Relaxed structures: TiS2

In TiS2, every S atom was replaced by O, Se or Te. Each began in the structure of TiS2, and the atoms and the lattice relaxed within its symmetry.

TiS2 (Fd-3m), relaxed in r2SCAN+rVV10 (VASP):
{"group": "Fd-3m", "origin": 2, "cell": {"a": 9.748}, "sites": [["S", "32e", 0.0015, 0.0015, 0.2485], ["Ti", "16c", 0, 0, 0]]}

TiS2 (Fd-3m), relaxed in HSEsol (our DFT code):
{"group": "Fd-3m", "origin": 2, "cell": {"a": 9.66}, "sites": [["S", "32e", 0.0015, 0.0015, 0.2485], ["Ti", "16c", 0, 0, 0]]}

TiO2 (Fd-3m), unstable to distortion according to a learned potential, relaxed in r2SCAN+rVV10 (VASP):
{"group": "Fd-3m", "origin": 2, "cell": {"a": 8.346}, "sites": [["O", "32e", 0.0151, 0.0151, 0.2349], ["Ti", "16c", 0, 0, 0]]}

TiO2 (Fd-3m), unstable to distortion according to a learned potential, relaxed in HSE06 (our DFT code):
{"group": "Fd-3m", "origin": 2, "cell": {"a": 8.346}, "sites": [["O", "32e", 0.0165, 0.0165, 0.2335], ["Ti", "16c", 0, 0, 0]]}

TiSe2 (Fd-3m), relaxed in r2SCAN+rVV10 (VASP):
{"group": "Fd-3m", "origin": 2, "cell": {"a": 10.199}, "sites": [["Se", "32e", 0.0004, 0.0004, 0.7496], ["Ti", "16c", 0, 0, 0]]}

TiSe2 (Fd-3m), relaxed in HSE06 (our DFT code):
{"group": "Fd-3m", "origin": 2, "cell": {"a": 10.243}, "sites": [["Se", "32e", 0.0009, 0.0009, 0.2491], ["Ti", "16c", 0, 0, 0]]}

TiTe2 (Fd-3m), relaxed in vdW-DF2 (VASP):
{"group": "Fd-3m", "origin": 2, "cell": {"a": 11.48}, "sites": [["Te", "32e", 0.0007, 0.0007, 0.2493], ["Ti", "16c", 0, 0, 0]]}

TiTe2 (Fd-3m), relaxed in r2SCAN+rVV10 (VASP):
{"group": "Fd-3m", "origin": 2, "cell": {"a": 11.016}, "sites": [["Te", "32e", 0.0018, 0.0018, 0.7482], ["Ti", "16c", 0, 0, 0]]}

TiTe2 (Fd-3m), relaxed in HSEsol (our DFT code):
{"group": "Fd-3m", "origin": 2, "cell": {"a": 10.866}, "sites": [["Te", "32e", 0.0024, 0.0024, 0.7476], ["Ti", "16c", 0, 0, 0]]}

TiTe2 (Fd-3m), relaxed in HSE06 (our DFT code):
{"group": "Fd-3m", "origin": 2, "cell": {"a": 11.036}, "sites": [["Te", "32e", 0.0009, 0.0009, 0.7491], ["Ti", "16c", 0, 0, 0]]}

TiTe2 (Fd-3m), relaxed in LDA (CP2K):
{"group": "Fd-3m", "origin": 2, "cell": {"a": 10.777}, "sites": [["Te", "32e", 0.0036, 0.0036, 0.7464], ["Ti", "16c", 0, 0, 0]]}

TiSe2 (Fd-3m), held on the lattice of TiS2, relaxed in r2SCAN+rVV10 (VASP):
{"group": "Fd-3m", "origin": 2, "cell": {"a": 9.748}, "sites": [["Se", "32e", 0.0061, 0.0061, 0.7439], ["Ti", "16c", 0, 0, 0]]}

TiSe2 (Fd-3m), held on the lattice of TiS2, relaxed in HSE06 (our DFT code):
{"group": "Fd-3m", "origin": 2, "cell": {"a": 9.792}, "sites": [["Se", "32e", 0.005, 0.005, 0.745], ["Ti", "16c", 0, 0, 0]]}
